Relaxed structures: Sn2Ge9Si5

In Sn2Ge9Si5, every Ge atom was replaced by C or Pb. Each began in the structure of Sn2Ge9Si5, and the atoms and the lattice relaxed within its symmetry.

Sn2Ge9Si5 (R3m), relaxed in PBEsol (Quantum ESPRESSO):
{"group": "R3m", "cell": {"a": 4.025, "c": 79.21}, "sites": [["Ge", "3a", 0, 0, 0.0305], ["Ge", "3a", 0, 0, 0.1556], ["Ge", "3a", 0, 0, 0.2469], ["Ge", "3a", 0, 0, 0.4991], ["Ge", "3a", 0, 0, 0.5302], ["Ge", "3a", 0, 0, 0.6268], ["Ge", "3a", 0, 0, 0.7527], ["Ge", "3a", 0, 0, 0.9033], ["Ge", "3a", 0, 0, 0.9997], ["Si", "3a", 0, 0, 0.1252], ["Si", "3a", 0, 0, 0.4098], ["Si", "3a", 0, 0, 0.6568], ["Si", "3a", 0, 0, 0.7831], ["Si", "3a", 0, 0, 0.873], ["Sn", "3a", 0, 0, 0.2801], ["Sn", "3a", 0, 0, 0.3771]]}

Sn2C9Si5 (R3m), unstable to distortion according to a learned potential, relaxed in PBEsol (Quantum ESPRESSO):
{"group": "R3m", "cell": {"a": 3.037, "c": 68.1}, "sites": [["C", "3a", 0, 0, 0.0042], ["C", "3a", 0, 0, 0.096], ["C", "3a", 0, 0, 0.2511], ["C", "3a", 0, 0, 0.3745], ["C", "3a", 0, 0, 0.4666], ["C", "3a", 0, 0, 0.4893], ["C", "3a", 0, 0, 0.7556], ["C", "3a", 0, 0, 0.8304], ["C", "3a", 0, 0, 0.9825], ["Si", "3a", 0, 0, 0.1238], ["Si", "3a", 0, 0, 0.2218], ["Si", "3a", 0, 0, 0.348], ["Si", "3a", 0, 0, 0.5925], ["Si", "3a", 0, 0, 0.8587], ["Sn", "3a", 0, 0, 0.6318], ["Sn", "3a", 0, 0, 0.7231]]}

Sn2Pb9Si5 (R3m), unstable to distortion according to a learned potential, relaxed in PBEsol (Quantum ESPRESSO):
{"group": "R3m", "cell": {"a": 3.45, "c": 127.217}, "sites": [["Pb", "3a", 0, 0, 0.103], ["Pb", "3a", 0, 0, 0.2429], ["Pb", "3a", 0, 0, 0.3667], ["Pb", "3a", 0, 0, 0.4744], ["Pb", "3a", 0, 0, 0.5003], ["Pb", "3a", 0, 0, 0.7469], ["Pb", "3a", 0, 0, 0.8564], ["Pb", "3a", 0, 0, 0.9689], ["Pb", "3a", 0, 0, 0.9948], ["Si", "3a", 0, 0, 0.1252], ["Si", "3a", 0, 0, 0.2203], ["Si", "3a", 0, 0, 0.3441], ["Si", "3a", 0, 0, 0.5924], ["Si", "3a", 0, 0, 0.8782], ["Sn", "3a", 0, 0, 0.6136], ["Sn", "3a", 0, 0, 0.7221]]}
